Relaxed structures: Mo3Pt

In Mo3Pt, a fraction x of the Mo atoms was replaced by Ta. Every composition used one cell of 8 atoms with 6 of these sites, and the atoms and the lattice relaxed.

Mo3Pt (Pm-3n), relaxed in optB86b-vdW (VASP):
{"group": "Pm-3n", "cell": {"a": 4.986}, "sites": [["Mo", "6c", 0, 0.5, 0.25], ["Pt", "2a", 0, 0, 0]]}

Mo3Pt (Pm-3n), relaxed in SG4 (VASP):
{"group": "Pm-3n", "cell": {"a": 4.957}, "sites": [["Mo", "6c", 0, 0.5, 0.25], ["Pt", "2a", 0, 0, 0]]}

TaMo2Pt (Ama2), relaxed in PBEsol (our DFT code):
{"group": "Ama2", "cell": {"a": 4.987, "b": 7.122, "c": 7.118}, "sites": [["Mo", "4a", 0, 0, 0.9904], ["Mo", "4b", 0.25, 0.3814, 0.1283], ["Pt", "4b", 0.25, 0.2604, 0.7521], ["Ta", "4b", 0.25, 0.1306, 0.3792]]}

Ta3Mo3Pt2 (R32), relaxed in optB86b-vdW (VASP):
{"group": "R32", "cell": {"a": 7.168, "c": 8.824}, "sites": [["Mo", "9d", 0, 0.7589, 0], ["Pt", "6c", 0, 0, 0.2614], ["Ta", "9e", 0, 0.2583, 0.5]]}

Ta3Mo3Pt2 (R32), relaxed in SG4 (VASP):
{"group": "R32", "cell": {"a": 7.13, "c": 8.775}, "sites": [["Mo", "9d", 0, 0.7583, 0], ["Pt", "6c", 0, 0, 0.26], ["Ta", "9e", 0, 0.2575, 0.5]]}

Ta3Mo3Pt2 (R32), relaxed in r2SCAN (our DFT code):
{"group": "R32", "cell": {"a": 7.164, "c": 8.831}, "sites": [["Mo", "9d", 0, 0.7594, 0], ["Pt", "6c", 0, 0, 0.2621], ["Ta", "9e", 0, 0.2584, 0.5]]}

Ta3Mo3Pt2 (R32), relaxed in HSE06 (our DFT code):
{"group": "R32", "cell": {"a": 7.137, "c": 8.84}, "sites": [["Mo", "9d", 0, 0.7609, 0], ["Pt", "6c", 0, 0, 0.2629], ["Ta", "9e", 0, 0.2585, 0.5]]}

Ta3Mo3Pt2 (R32), relaxed in LDA (SIESTA):
{"group": "R32", "cell": {"a": 7.085, "c": 8.711}, "sites": [["Mo", "9d", 0, 0.7582, 0], ["Pt", "6c", 0, 0, 0.2604], ["Ta", "9e", 0, 0.2576, 0.5]]}

Ta5MoPt2 (P-4m2), relaxed in r2SCAN (our DFT code):
{"group": "P-4m2", "cell": {"a": 5.148, "c": 5.112}, "sites": [["Mo", "1b", 0.5, 0.5, 0], ["Pt", "2g", 0, 0.5, 0.2674], ["Ta", "1c", 0.5, 0.5, 0.5], ["Ta", "4j", 0, 0.2502, 0.7596]]}

Ta3Pt (Pm-3n), relaxed in optB86b-vdW (VASP):
{"group": "Pm-3n", "cell": {"a": 5.164}, "sites": [["Pt", "2a", 0, 0, 0], ["Ta", "6c", 0, 0.5, 0.25]]}

Ta3Pt (Pm-3n), relaxed in SG4 (VASP):
{"group": "Pm-3n", "cell": {"a": 5.139}, "sites": [["Pt", "2a", 0, 0, 0], ["Ta", "6c", 0, 0.5, 0.25]]}
